Relaxed structures: Fe13Ge3

In Fe13Ge3, one Fe atom in 26 (site 1 of 4) was replaced by Mo or Pt. All runs used one cell of 32 atoms, in which the atoms and the lattice relaxed.

Mo substituting for Fe (site 1 of 4) in Fe13Ge3 (Pm-3m), 1 in 26, spin-polarized, relaxed in PBEsol:
{"group": "Fm-3m", "cell": {"a": 11.282}, "sites": [["Fe", "4b", 0, 0, 0.5], ["Fe", "8c", 0.25, 0.25, 0.25], ["Fe", "24d", 0, 0.25, 0.25], ["Fe", "32f", 0.1261, 0.1261, 0.3739], ["Fe", "32f", 0.1268, 0.1268, 0.1268], ["Ge", "24e", 0, 0, 0.2522], ["Mo", "4a", 0, 0, 0]]}

Pt substituting for Fe (site 1 of 4) in Fe13Ge3 (Pm-3m), 1 in 26, spin-polarized, relaxed in PBEsol:
{"group": "Fm-3m", "cell": {"a": 11.316}, "sites": [["Fe", "4b", 0, 0, 0.5], ["Fe", "8c", 0.25, 0.25, 0.25], ["Fe", "24d", 0, 0.25, 0.25], ["Fe", "32f", 0.1258, 0.1258, 0.3742], ["Fe", "32f", 0.129, 0.129, 0.129], ["Ge", "24e", 0, 0, 0.2522], ["Pt", "4a", 0, 0, 0]]}
